Relaxed structures: SnTe

Films of SnTe with (001) faces were cut to different thicknesses. Each has the bulk's composition, and bare surfaces. The in-plane lattice was held at the bulk's, and all atoms relaxed.

The (001) surface of SnTe (Fm-3m), 6.3 Å film, relaxed in PBEsol (VASP):
4
Lattice="4.4451 0 0 0 4.4451 0 0 0 16.1424" pbc="T T F"
Te 0 0 6.502
Sn 2.223 2.223 6.744
Sn 0 0 9.398
Te 2.223 2.223 9.64

The (001) surface of SnTe (Fm-3m), 6.3 Å film, relaxed in r2SCAN (VASP):
4
Lattice="4.5047 0 0 0 4.5047 0 0 0 16.1424" pbc="T T F"
Te 0 0 6.534
Sn 2.252 2.252 6.71
Sn 0 0 9.433
Te 2.252 2.252 9.609

The (001) surface of SnTe (Fm-3m), 9.4 Å film, relaxed in r2SCAN (VASP):
6
Lattice="4.5047 0 0 0 4.5047 0 0 0 19.2849" pbc="T T F"
Te 0 0 6.551
Sn 2.252 2.252 6.591
Sn 0 0 9.642
Te 2.252 2.252 9.642
Te 0 0 12.734
Sn 2.252 2.252 12.693

The (001) surface of SnTe (Fm-3m), 12.6 Å film, relaxed in PBEsol (VASP):
8
Lattice="4.4451 0 0 0 4.4451 0 0 0 22.4273" pbc="T T F"
Te 0 0 6.491
Sn 2.223 2.223 6.704
Sn 0 0 9.474
Te 2.223 2.223 9.657
Te 0 0 12.771
Sn 2.223 2.223 12.954
Sn 0 0 15.723
Te 2.223 2.223 15.937

The (001) surface of SnTe (Fm-3m), 12.6 Å film, relaxed in r2SCAN (VASP):
8
Lattice="4.5047 0 0 0 4.5047 0 0 0 22.4273" pbc="T T F"
Te 0 0 6.428
Sn 2.252 2.252 6.606
Sn 0 0 9.394
Te 2.252 2.252 9.553
Te 0 0 12.874
Sn 2.252 2.252 13.034
Sn 0 0 15.821
Te 2.252 2.252 15.999

The (001) surface of SnTe (Fm-3m), 15.7 Å film, relaxed in r2SCAN (VASP):
10
Lattice="4.5047 0 0 0 4.5047 0 0 0 25.5697" pbc="T T F"
Te 0 0 6.487
Sn 2.252 2.252 6.573
Sn 0 0 9.51
Te 2.252 2.252 9.565
Te 0 0 12.785
Sn 2.252 2.252 12.785
Te 2.252 2.252 16.005
Sn 0 0 16.06
Sn 2.252 2.252 18.996
Te 0 0 19.082
